Computed properties of Mn6CuAlC2 (P4/mmm)

The starting structure is that of Mn3ZnC (Pm-3m), with Zn replaced by equal parts of Cu and Al in one ordered arrangement.

The DFT code relaxed the cell in PBEsol, with the DFT code's soft PAW datasets, plane waves to 420 eV, Gaussian smearing of 0.1 eV. A copy was also relaxed with the machine-learned potential PET-OMat-S and r2SCAN.

Computing times, on virtual CPUs of a shared Intel Xeon (Granite Rapids) server
Method | k-points | One run
PBEsol | 8×8×4 | 1.8 min on 2 CPUs
r2SCAN | 8×8×4 | 3 min on 2 CPUs
PET-OMat-S | n/a | under 1 s on 1 CPU
One run is the wall time to compute the 10-atom cell from scratch, at fixed geometry with those k-points, plus any analysis of its bands, orbitals and charges, which differs between methods.

The density of states is a broadened average over interpolated bands, and can be 20% or more from the value at the Fermi level itself. The formation energy's elemental references include diamond-cubic C and antiferromagnetic fcc Mn. Bulk Mn6CuAlC2 was computed with parallel spins. At its relaxed geometry under PBEsol, the lower of two antiparallel starts ends about 30 meV per magnetic atom higher, and no other order was tried.

data_Mn6CuAlC2
_symmetry_space_group_name_H-M 'P4/mmm'
_symmetry_Int_Tables_number 123
_cell_length_a 3.764
_cell_length_b 3.764
_cell_length_c 7.557
_cell_angle_alpha 90
_cell_angle_beta 90
_cell_angle_gamma 90
loop_
_atom_site_label
_atom_site_fract_x
_atom_site_fract_y
_atom_site_fract_z
C1 0.5 0.5 0.2509
Al1 0 0 0.5
Mn1 0.5 0.5 0
Mn2 0 0.5 0.2566
Mn3 0.5 0.5 0.5
Cu1 0 0 0

Property | Method and value
Formation energy (eV/atom) | PBEsol gives −0.081, PET-OMat-S gives −0.117
Spin moment per atom (μB) | PBEsol gives 1.01, r2SCAN gives 1.92
Volume per atom (Å³) | PBEsol gives 10.70, PET-OMat-S gives 11.13
Bulk modulus (GPa) | PBEsol gives 201, PET-OMat-S gives 131
Density of states at E_F (states/eV per atom) | PBEsol gives 0.75, r2SCAN gives 0.43
Shear modulus (GPa) | PBEsol gives 114, PET-OMat-S gives 76

It has no band gap in PBEsol, and the states at the Fermi level are mainly Mn d.

At 0 K, PET-OMat-S finds no imaginary vibration in a supercell of 40 atoms.